Magnetic moments of Na3SbFe2O6 (C2/m)

The starting structure is Crystallography Open Database 7700061.

Method
VASP relaxed the atoms and the lattice in PBE+U, with PBE PAW potentials (O, Na_pv, Fe_pv, Sb), a 520 eV cutoff, Gaussian smearing of 0.05 eV, U = 5.3 eV on Fe d and 5×5×4 k-points along the computed cell's own vectors. r2SCAN was run once at that geometry, with no U, from the same starting spins. The spins are collinear and spin–orbit coupling is left out, so no moment has an orbital part. An atom's moment is the part within a sphere round it, so the atoms' moments needn't add up to the cell's. In a test, such moments on V to Ni lay typically 0.2 to 0.4 μB from measured ordered moments. In a test, a search of spin orders like the one below ended with antiparallel spins for three in four known antiferromagnets, and with parallel ones for seven in eight ferromagnets.

Computing times, on virtual CPUs of a shared Intel Xeon server
Method | k-points | Work | Runs | Total CPU time
PBE+U (VASP) | 5×5×4 | 1 cell of 12 atoms, relaxed | 13 | 8 h
r2SCAN (VASP) | 5×5×4 | 1 cell of 12 atoms, fixed geometry | 1 | 35 min
A total includes any relaxation, mostly from another method's geometry, and further runs for band edges, spin states, other properties or references, whose cells and meshes can differ.

The PBE+U formation energy is against the pure elements, each relaxed by the same method but with no U on Fe. It includes the fitted corrections of Wang et al. (2021) that the Materials Project uses: −0.687 eV for each O and −2.256 eV for each Fe. In a test on known compounds, such values lay typically 0.05 eV per atom from measured enthalpies, and over 0.18 in one case of ten. It doesn't show whether the crystal is stable against other compounds.

Structure
The crystal is monoclinic (C2/m). Its 12-atom cell in POSCAR format:
Na3SbFe2O6
1.0
2.7653 -4.7541 -0.0133
2.7653 4.7541 -0.0133
-1.8756 0 5.431
O Na Fe Sb
6 3 2 1
Direct
0.9341 0.6229 0.7921
0.3771 0.0659 0.2079
0.0659 0.3771 0.2079
0.6229 0.9341 0.7921
0.7562 0.7562 0.2005
0.2438 0.2438 0.7995
0.5 0.5 0.5
0.1732 0.8268 0.5
0.8268 0.1732 0.5
0.3335 0.6665 0
0.6665 0.3335 0
0 0 0

Spin moments in μB, in the same order of atoms:
PBE+U: 0.00 0.00 0.00 0.00 0.00 0.00 0.00 0.00 0.00 3.74 −3.74 0.00
r2SCAN: 0.00 0.00 0.00 0.00 0.00 0.00 0.00 0.00 0.00 3.64 −3.64 0.00

Results
Net spin moment of the 12-atom cell: PBE+U gives 0.00 μB, r2SCAN gives 0.00 μB
Formation energy: PBE+U gives −1.879 eV/atom
Volume: PBE+U gives 11.88 Å³ per atom

In PBE+U the state given has antiparallel spins that cancel, and a gap at the computed k-points. Its spins started with sizes of 5 μB on Fe. The crystal was first relaxed from a start with parallel spins, and two other patterns of signs were then tried at that geometry. The lower lay 3 meV per atom of Fe below the first state, so it was relaxed in its turn and is the one given. The first had parallel spins, with a net moment of 8.00 μB for this cell. So small a difference leaves the true order open. The relaxation kept the symmetry of the atoms and their starting spins. Any distortions of under 0.02 Å were then averaged out.